Crystal record: Ta4ZrTi3Si4 (C2/m)

This crystal was built from HfTiSi (I4/mmm) by replacing Hf by Ta, then replacing 25% of the Ti by Zr in an ordered pattern.

r2SCAN: meta-GGA DFT, gave the structure
HSE06: hybrid DFT, relaxed for itself
PBEsol: plane-wave DFT, relaxed for itself
PET-OMat-S: machine-learned potential, relaxed for itself

Computing times, on virtual CPUs of a shared AMD EPYC server
Method | k-points | One run
r2SCAN | 6×6×6 | 2.1 min on 1 CPU
PBEsol | 6×6×6 | 85 s on 1 CPU
HSE06 | 6×6×6 | 1.9 min on 8 CPUs
PET-OMat-S | n/a | under 1 s on 1 CPU
One run is the wall time to compute the 12-atom cell from scratch, at fixed geometry with those k-points, plus any analysis of its bands, orbitals and charges, which differs between methods.

HSE06 tends to make a metal's bands too wide and its moments too large, so a GGA is often nearer to measurement. The density of states is a broadened average over interpolated bands, and can be 20% or more from the value at the Fermi level itself.

data_Ta4ZrTi3Si4
_symmetry_space_group_name_H-M 'C2/m'
_symmetry_Int_Tables_number 12
_cell_length_a 5.165
_cell_length_b 14.448
_cell_length_c 5.164
_cell_angle_alpha 90
_cell_angle_beta 91.52
_cell_angle_gamma 90
loop_
_atom_site_label
_atom_site_fract_x
_atom_site_fract_y
_atom_site_fract_z
Si1 0.2435 0.3641 0.2556
Zr1 0 0 0
Ti1 0 0.5 0.5
Ti2 0 0.5 0
Ti3 0 0 0.5
Ta1 0.2477 0.1824 0.248

At 0 K, r2SCAN finds no imaginary vibration at the zone centre. Its r2SCAN energy of mixing from TaTiSi and TaZrSi in the I4/mmm structure is +10 meV/atom.

Property | r2SCAN | HSE06 | PBEsol | PET-OMat-S
Formation energy (eV/atom) | −0.533 | −0.573 | −0.560 | −0.507
Volume per atom (Å³) | 16.05 | 16.00 | 15.76 | 16.20
Bulk modulus (GPa) | n/a | n/a | 180 | 160
Density of states within 0.4 eV of E_F (states/eV per atom) | 0.58 | 0.45 | 0.61 | n/a
Shear modulus (GPa) | n/a | n/a | 79 | 88
Debye temperature from elasticity (K) | n/a | n/a | 386 | 406

It has no band gap in r2SCAN, and the states at the Fermi level are mainly Ti d and Ta d. It has none in HSE06 either.